Relaxed structures: CsMnF4

One point defect at a time was put into CsMnF4: F vacancy (3-fold site); Mn vacancy. The perfect cell has 24 atoms. Its lattice was held, and the atoms relaxed.

CsMnF4 (P4/n), spin-polarized, relaxed in HSE06:
{"group": "P4/n", "origin": 2, "cell": {"a": 8.042, "c": 6.409}, "sites": [["Cs", "2a", 0.25, 0.75, 0], ["Cs", "2c", 0.25, 0.25, 0.9469], ["F", "8g", 0.0027, 0.7282, 0.4487], ["F", "8g", 0.0237, 0.4646, 0.221], ["Mn", "4e", 0, 0, 0.5]]}

CsMnF4 (P4/n), spin-polarized, relaxed in PBEsol:
{"group": "P4/n", "origin": 2, "cell": {"a": 7.931, "c": 6.303}, "sites": [["Cs", "2a", 0.25, 0.75, 0], ["Cs", "2c", 0.25, 0.25, 0.9423], ["F", "8g", 0.0029, 0.7326, 0.45], ["F", "8g", 0.0249, 0.466, 0.2151], ["Mn", "4e", 0, 0, 0.5]]}

CsMnF4 (P4/n), spin-polarized, relaxed in r2SCAN+rVV10:
{"group": "P4/n", "origin": 2, "cell": {"a": 7.901, "c": 6.265}, "sites": [["Cs", "2a", 0.25, 0.75, 0], ["Cs", "2c", 0.25, 0.25, 0.9419], ["F", "8g", 0.0037, 0.7339, 0.4486], ["F", "8g", 0.0264, 0.4654, 0.2139], ["Mn", "4e", 0, 0, 0.5]]}

A neutral F vacancy (3-fold site) in CsMnF4 (P4/n), 24-atom cell, spin-polarized, relaxed in HSE06:
23
Lattice="0 0 6.4094 8.0421 0 0 0 8.0421 0" pbc="T T T"
Cs 8.02 7.893 0.04
Cs 4.055 7.956 0.274
F 6.247 2.15 1.303
F 1.748 5.631 1.258
F 6.207 5.649 1.291
F 1.943 0.079 2.531
F 3.861 5.971 2.739
F 6.066 7.796 2.736
F 4.162 1.917 2.858
Mn 2.004 5.959 3.041
Mn 6.027 1.934 3.097
Mn 6.025 5.957 3.078
F 7.884 1.937 3.35
F 2.057 3.855 3.448
F 5.979 4.12 3.434
F 0.15 5.975 3.354
Mn 2.047 1.846 3.46
F 2.265 6.306 4.813
F 5.806 1.741 4.893
F 5.849 6.253 4.867
F 2.084 1.752 5.464
Cs 8.003 3.963 5.871
Cs 4.026 4.027 6.187

A neutral F vacancy (3-fold site) in CsMnF4 (P4/n), 24-atom cell, spin-polarized, relaxed in PBEsol:
23
Lattice="0 0 6.3026 7.9313 0 0 0 7.9313 0" pbc="T T T"
Cs 7.891 7.79 0.035
Cs 4.015 7.854 0.261
F 6.057 2.135 1.218
F 1.758 5.545 1.216
F 6.107 5.6 1.221
F 1.915 0.106 2.515
F 3.837 5.895 2.747
F 5.988 7.747 2.724
F 3.96 1.882 2.938
Mn 5.947 1.909 3.046
Mn 1.978 5.882 3.008
Mn 5.943 5.876 3.027
F 7.927 1.935 3.198
Mn 1.996 1.853 3.327
F 5.9 4.007 3.349
F 0.121 5.884 3.276
F 2.037 3.782 3.447
F 5.78 6.136 4.836
F 2.202 6.22 4.794
F 5.839 1.698 4.878
F 2.036 1.699 5.315
Cs 7.877 3.894 5.78
Cs 3.989 3.949 6.011

A neutral F vacancy (3-fold site) in CsMnF4 (P4/n), 24-atom cell, spin-polarized, relaxed in r2SCAN:
23
Lattice="0 0 6.3318 7.9573 0 0 0 7.9573 0" pbc="T T T"
Cs 7.921 7.82 0.042
Cs 4.02 7.872 0.266
F 6.098 2.143 1.24
F 1.769 5.574 1.22
F 6.126 5.603 1.244
F 1.916 0.073 2.513
F 6.015 7.751 2.721
F 3.854 5.921 2.757
F 4.042 1.88 2.916
Mn 1.984 5.904 3.015
Mn 5.962 5.893 3.043
Mn 5.966 1.913 3.059
F 7.885 1.935 3.223
F 0.116 5.901 3.284
Mn 2.008 1.844 3.366
F 2.049 3.819 3.426
F 5.909 4.038 3.38
F 2.202 6.244 4.802
F 5.8 6.169 4.846
F 5.835 1.704 4.881
F 2.046 1.724 5.364
Cs 7.916 3.917 5.811
Cs 3.991 3.963 6.077

A neutral F vacancy (3-fold site) in CsMnF4 (P4/n), 24-atom cell, spin-polarized, relaxed in r2SCAN+rVV10:
23
Lattice="0 0 6.2648 7.9015 0 0 0 7.9015 0" pbc="T T T"
Cs 7.862 7.758 0
Cs 3.997 7.825 0.267
F 6.077 2.139 1.207
F 1.716 5.525 1.201
F 6.116 5.554 1.221
F 1.88 0.065 2.473
F 3.832 5.884 2.682
F 5.992 7.706 2.686
F 4.003 1.858 2.847
Mn 5.925 1.901 3.021
Mn 1.969 5.868 2.985
Mn 5.919 5.851 3.013
F 7.84 1.934 3.206
Mn 1.998 1.833 3.322
F 0.109 5.858 3.306
F 2.056 3.801 3.399
F 5.848 3.998 3.353
F 5.771 1.68 4.837
F 5.725 6.129 4.81
F 2.226 6.218 4.762
F 2.042 1.713 5.317
Cs 7.86 3.874 5.752
Cs 3.957 3.936 6.062

A neutral Mn vacancy in CsMnF4 (P4/n), 24-atom cell, spin-polarized, relaxed in HSE06:
23
Lattice="0 0 6.4094 8.0421 0 0 0 8.0421 0" pbc="T T T"
Cs 0.054 7.991 0.02
Cs 3.945 7.963 0.457
F 1.875 5.886 0.94
F 6.122 2.109 1.44
F 1.896 2.417 1.459
F 6.42 5.906 1.455
F 1.954 0.309 2.756
F 4.325 5.981 2.775
F 3.919 1.994 3.069
F 6.022 7.94 3.058
Mn 2.011 2.011 3.205
Mn 6.032 2.011 3.205
Mn 6.032 6.032 3.205
F 0.102 2.027 3.341
F 6.041 4.123 3.351
F 7.738 6.082 3.634
F 2.067 3.712 3.653
F 2.125 1.604 4.951
F 5.941 1.912 4.969
F 5.643 6.157 4.954
F 2.146 6.177 5.469
Cs 0.076 4.101 5.953
Cs 3.967 4.073 6.389

A neutral Mn vacancy in CsMnF4 (P4/n), 24-atom cell, spin-polarized, relaxed in PBEsol:
23
Lattice="0 0 6.3026 7.9313 0 0 0 7.9313 0" pbc="T T T"
Cs 0.051 7.882 0.016
Cs 3.895 7.857 0.468
F 1.845 5.802 0.949
F 6.071 2.112 1.384
F 1.842 2.364 1.393
F 6.315 5.799 1.391
F 1.925 0.267 2.729
F 4.23 5.898 2.744
F 3.916 1.974 2.981
F 5.947 7.881 2.973
Mn 1.983 1.983 3.151
Mn 5.948 1.983 3.151
Mn 5.948 5.948 3.151
F 0.05 1.992 3.321
F 5.95 4.016 3.329
F 2.041 3.698 3.574
F 7.667 5.999 3.558
F 2.124 1.602 4.909
F 5.826 1.853 4.918
F 5.582 6.098 4.912
F 2.121 6.095 5.354
Cs 0.071 4.04 5.835
Cs 3.915 4.015 6.286

A neutral Mn vacancy in CsMnF4 (P4/n), 24-atom cell, spin-polarized, relaxed in r2SCAN:
23
Lattice="0 0 6.3318 7.9573 0 0 0 7.9573 0" pbc="T T T"
Cs 0.041 7.917 0.018
Cs 3.914 7.89 0.454
F 1.86 5.829 0.957
F 6.089 2.118 1.395
F 1.847 2.321 1.398
F 6.284 5.816 1.396
F 1.942 0.262 2.796
F 4.237 5.928 2.813
F 3.907 1.984 3
F 5.97 7.885 2.991
Mn 1.989 1.989 3.166
Mn 5.968 1.989 3.166
Mn 5.968 5.968 3.166
F 0.072 1.995 3.332
F 5.966 4.051 3.341
F 2.037 3.717 3.536
F 7.699 6.008 3.519
F 2.132 1.658 4.934
F 5.847 1.861 4.936
F 5.652 6.12 4.936
F 2.119 6.107 5.374
Cs 0.065 4.045 5.878
Cs 3.938 4.018 6.314

A neutral Mn vacancy in CsMnF4 (P4/n), 24-atom cell, spin-polarized, relaxed in r2SCAN+rVV10:
23
Lattice="0 0 6.2648 7.9015 0 0 0 7.9015 0" pbc="T T T"
Cs 0.037 7.865 0.013
Cs 3.891 7.84 0.44
F 1.847 5.791 0.959
F 6.065 2.121 1.365
F 1.815 2.28 1.363
F 6.22 5.758 1.362
F 1.931 0.242 2.792
F 4.191 5.888 2.803
F 3.884 1.975 2.948
F 5.933 7.834 2.94
Mn 1.975 1.975 3.132
Mn 5.926 1.975 3.132
Mn 5.926 5.926 3.132
F 0.067 1.975 3.317
F 5.92 4.018 3.325
F 2.02 3.709 3.472
F 7.661 5.964 3.461
F 2.136 1.671 4.902
F 5.787 1.83 4.9
F 5.632 6.094 4.903
F 2.104 6.061 5.306
Cs 0.06 4.012 5.825
Cs 3.913 3.987 6.252
